Relaxed structures: MgZn7S4Se4

The amount of I in MgZn7S4Se4 was varied, by putting it in place of one Se atom (site 3 of 4) in cells of 48 and 16 atoms. In each cell the atoms and the lattice relaxed.

MgZn7S4Se4 (P3m1), relaxed in r2SCAN+rVV10:
{"group": "P3m1", "cell": {"a": 3.911, "c": 25.706}, "sites": [["Mg", "1b", "1/3", "2/3", 0.7554], ["S", "1b", "1/3", "2/3", 0.1541], ["S", "1b", "1/3", "2/3", 0.9066], ["S", "1c", "2/3", "1/3", 0.5302], ["S", "1c", "2/3", "1/3", 0.7879], ["Se", "1b", "1/3", "2/3", 0.4072], ["Se", "1b", "1/3", "2/3", 0.6553], ["Se", "1c", "2/3", "1/3", 0.0311], ["Se", "1c", "2/3", "1/3", 0.2786], ["Zn", "1b", "1/3", "2/3", 0.2446], ["Zn", "1b", "1/3", "2/3", 0.5026], ["Zn", "1b", "1/3", "2/3", 0.9971], ["Zn", "1c", "2/3", "1/3", 0.1264], ["Zn", "1c", "2/3", "1/3", 0.3735], ["Zn", "1c", "2/3", "1/3", 0.6206], ["Zn", "1c", "2/3", "1/3", 0.8786]]}

MgZn7S4Se4 (P3m1), relaxed in r2SCAN0:
{"group": "P3m1", "cell": {"a": 3.928, "c": 25.761}, "sites": [["Mg", "1b", "1/3", "2/3", 0.7555], ["S", "1b", "1/3", "2/3", 0.154], ["S", "1b", "1/3", "2/3", 0.9062], ["S", "1c", "2/3", "1/3", 0.5304], ["S", "1c", "2/3", "1/3", 0.7874], ["Se", "1b", "1/3", "2/3", 0.4073], ["Se", "1b", "1/3", "2/3", 0.6555], ["Se", "1c", "2/3", "1/3", 0.0308], ["Se", "1c", "2/3", "1/3", 0.2786], ["Zn", "1b", "1/3", "2/3", 0.2448], ["Zn", "1b", "1/3", "2/3", 0.5028], ["Zn", "1b", "1/3", "2/3", 0.9971], ["Zn", "1c", "2/3", "1/3", 0.1263], ["Zn", "1c", "2/3", "1/3", 0.3738], ["Zn", "1c", "2/3", "1/3", 0.6212], ["Zn", "1c", "2/3", "1/3", 0.8783]]}

MgZn7S4Se4 (P3m1), relaxed in HSE06:
{"group": "P3m1", "cell": {"a": 3.954, "c": 25.897}, "sites": [["Mg", "1b", "1/3", "2/3", 0.7557], ["S", "1b", "1/3", "2/3", 0.1539], ["S", "1b", "1/3", "2/3", 0.9059], ["S", "1c", "2/3", "1/3", 0.5307], ["S", "1c", "2/3", "1/3", 0.7871], ["Se", "1b", "1/3", "2/3", 0.4074], ["Se", "1b", "1/3", "2/3", 0.6558], ["Se", "1c", "2/3", "1/3", 0.0306], ["Se", "1c", "2/3", "1/3", 0.2785], ["Zn", "1b", "1/3", "2/3", 0.2448], ["Zn", "1b", "1/3", "2/3", 0.5031], ["Zn", "1b", "1/3", "2/3", 0.9968], ["Zn", "1c", "2/3", "1/3", 0.1262], ["Zn", "1c", "2/3", "1/3", 0.3739], ["Zn", "1c", "2/3", "1/3", 0.6215], ["Zn", "1c", "2/3", "1/3", 0.878]]}

I substituting for Se (site 3 of 4) in MgZn7S4Se4 (P3m1), 8.33% I, relaxed in r2SCAN:
{"group": "P31m", "cell": {"a": 6.854, "c": 26.077}, "sites": [["I", "1a", 0, 0, 0.2801], ["Mg", "3c", 0, 0.6667, 0.7563], ["S", "1a", 0, 0, 0.5327], ["S", "1a", 0, 0, 0.7874], ["S", "2b", "1/3", "2/3", 0.5337], ["S", "2b", "1/3", "2/3", 0.7874], ["S", "3c", 0, 0.6643, 0.1501], ["S", "3c", 0, 0.6669, 0.9045], ["Se", "1a", 0, 0, 0.0283], ["Se", "2b", "1/3", "2/3", 0.0272], ["Se", "2b", "1/3", "2/3", 0.2796], ["Se", "3c", 0, 0.6604, 0.4112], ["Se", "3c", 0, 0.6672, 0.6569], ["Zn", "1a", 0, 0, 0.1231], ["Zn", "1a", 0, 0, 0.3898], ["Zn", "1a", 0, 0, 0.623], ["Zn", "1a", 0, 0, 0.8773], ["Zn", "2b", "1/3", "2/3", 0.1211], ["Zn", "2b", "1/3", "2/3", 0.3765], ["Zn", "2b", "1/3", "2/3", 0.6237], ["Zn", "2b", "1/3", "2/3", 0.8773], ["Zn", "3c", 0, 0.6258, 0.2373], ["Zn", "3c", 0, 0.6647, 0.5079], ["Zn", "3c", 0, 0.6677, 0.9941]]}

I substituting for Se (site 3 of 4) in MgZn7S4Se4 (P3m1), 8.33% I, relaxed in PBEsol:
{"group": "P31m", "cell": {"a": 6.816, "c": 25.885}, "sites": [["I", "1a", 0, 0, 0.7197], ["Mg", "3c", 0, 0.3333, 0.2438], ["S", "1a", 0, 0, 0.2121], ["S", "1a", 0, 0, 0.4682], ["S", "2b", "1/3", "2/3", 0.2121], ["S", "2b", "1/3", "2/3", 0.4671], ["S", "3c", 0, 0.3331, 0.0952], ["S", "3c", 0, 0.3355, 0.8497], ["Se", "1a", 0, 0, 0.9711], ["Se", "2b", "1/3", "2/3", 0.7202], ["Se", "2b", "1/3", "2/3", 0.9723], ["Se", "3c", 0, 0.3327, 0.3439], ["Se", "3c", 0, 0.3399, 0.5892], ["Zn", "1a", 0, 0, 0.1221], ["Zn", "1a", 0, 0, 0.3778], ["Zn", "1a", 0, 0, 0.6108], ["Zn", "1a", 0, 0, 0.8764], ["Zn", "2b", "1/3", "2/3", 0.122], ["Zn", "2b", "1/3", "2/3", 0.377], ["Zn", "2b", "1/3", "2/3", 0.6235], ["Zn", "2b", "1/3", "2/3", 0.8783], ["Zn", "3c", 0, 0.3323, 0.0056], ["Zn", "3c", 0, 0.3353, 0.4924], ["Zn", "3c", 0, 0.3717, 0.7623]]}

I substituting for Se (site 3 of 4) in MgZn7S4Se4 (P3m1), 8.33% I, relaxed in r2SCAN+rVV10:
{"group": "P31m", "cell": {"a": 6.822, "c": 25.982}, "sites": [["I", "1a", 0, 0, 0.2803], ["Mg", "3c", 0, 0.6667, 0.7562], ["S", "1a", 0, 0, 0.5325], ["S", "1a", 0, 0, 0.7875], ["S", "2b", "1/3", "2/3", 0.5335], ["S", "2b", "1/3", "2/3", 0.7875], ["S", "3c", 0, 0.6645, 0.1502], ["S", "3c", 0, 0.6669, 0.9046], ["Se", "1a", 0, 0, 0.0285], ["Se", "2b", "1/3", "2/3", 0.0273], ["Se", "2b", "1/3", "2/3", 0.2799], ["Se", "3c", 0, 0.6603, 0.4112], ["Se", "3c", 0, 0.6672, 0.6568], ["Zn", "1a", 0, 0, 0.1232], ["Zn", "1a", 0, 0, 0.3892], ["Zn", "1a", 0, 0, 0.6228], ["Zn", "1a", 0, 0, 0.8774], ["Zn", "2b", "1/3", "2/3", 0.1213], ["Zn", "2b", "1/3", "2/3", 0.3764], ["Zn", "2b", "1/3", "2/3", 0.6235], ["Zn", "2b", "1/3", "2/3", 0.8775], ["Zn", "3c", 0, 0.626, 0.2374], ["Zn", "3c", 0, 0.6648, 0.5077], ["Zn", "3c", 0, 0.6678, 0.9942]]}

I substituting for Se (site 3 of 4) in MgZn7S4Se4 (P3m1), 8.33% I, relaxed in HSE06:
{"group": "P31m", "cell": {"a": 6.895, "c": 26.211}, "sites": [["I", "1a", 0, 0, 0.2802], ["Mg", "3c", 0, 0.6668, 0.7565], ["S", "1a", 0, 0, 0.5333], ["S", "1a", 0, 0, 0.7868], ["S", "2b", "1/3", "2/3", 0.5343], ["S", "2b", "1/3", "2/3", 0.7867], ["S", "3c", 0, 0.6642, 0.15], ["S", "3c", 0, 0.6668, 0.9039], ["Se", "1a", 0, 0, 0.0278], ["Se", "2b", "1/3", "2/3", 0.0267], ["Se", "2b", "1/3", "2/3", 0.2796], ["Se", "3c", 0, 0.6604, 0.4116], ["Se", "3c", 0, 0.6672, 0.6575], ["Zn", "1a", 0, 0, 0.1228], ["Zn", "1a", 0, 0, 0.3903], ["Zn", "1a", 0, 0, 0.6238], ["Zn", "1a", 0, 0, 0.8767], ["Zn", "2b", "1/3", "2/3", 0.1208], ["Zn", "2b", "1/3", "2/3", 0.3768], ["Zn", "2b", "1/3", "2/3", 0.6245], ["Zn", "2b", "1/3", "2/3", 0.8767], ["Zn", "3c", 0, 0.6257, 0.2373], ["Zn", "3c", 0, 0.6646, 0.5082], ["Zn", "3c", 0, 0.6677, 0.9936]]}

I substituting for Se (site 3 of 4) in MgZn7S4Se4 (P3m1), 25% I, spin-polarized, relaxed in r2SCAN:
16
Lattice="1.9709 -3.4137 0 -3.9418 0 0 0 0 -27.0935" pbc="T T T"
Zn -1.971 -1.138 -26.709
S -1.971 -1.138 -24.365
Zn 0 -2.276 -23.657
S 0 -2.276 -21.31
Mg -1.971 -1.138 -20.498
Se -1.971 -1.138 -17.905
Zn 0 -2.276 -17.03
S 0 -2.276 -14.686
Zn -1.971 -1.138 -13.992
Se -1.971 -1.138 -11.514
Zn 0 -2.276 -10.684
I 0 -2.276 -8.01
Zn -1.971 -1.138 -6.094
S -1.971 -1.138 -3.649
Zn 0 -2.276 -2.943
Se 0 -2.276 -0.476

I substituting for Se (site 3 of 4) in MgZn7S4Se4 (P3m1), 25% I, spin-polarized, relaxed in PBEsol:
16
Lattice="1.9585 -3.3922 0 -3.917 0 0 0 0 -26.8929" pbc="T T T"
Zn -1.958 -1.131 -26.534
S -1.958 -1.131 -24.207
Zn 0 -2.261 -23.505
S 0 -2.261 -21.175
Mg -1.958 -1.131 -20.345
Se -1.958 -1.131 -17.756
Zn 0 -2.261 -16.882
S 0 -2.261 -14.551
Zn -1.958 -1.131 -13.867
Se -1.958 -1.131 -11.396
Zn 0 -2.261 -10.57
I 0 -2.261 -7.88
Zn -1.958 -1.131 -6.065
S -1.958 -1.131 -3.671
Zn 0 -2.261 -2.957
Se 0 -2.261 -0.505

I substituting for Se (site 3 of 4) in MgZn7S4Se4 (P3m1), 25% I, spin-polarized, relaxed in r2SCAN+rVV10:
16
Lattice="1.961 -3.3966 0 -3.9221 0 0 0 0 -26.9975" pbc="T T T"
Zn -1.961 -1.132 -26.619
S -1.961 -1.132 -24.284
Zn 0 -2.264 -23.578
S 0 -2.264 -21.239
Mg -1.961 -1.132 -20.421
Se -1.961 -1.132 -17.84
Zn 0 -2.264 -16.963
S 0 -2.264 -14.629
Zn -1.961 -1.132 -13.936
Se -1.961 -1.132 -11.47
Zn 0 -2.264 -10.637
I 0 -2.264 -7.976
Zn -1.961 -1.132 -6.073
S -1.961 -1.132 -3.643
Zn 0 -2.264 -2.939
Se 0 -2.264 -0.483
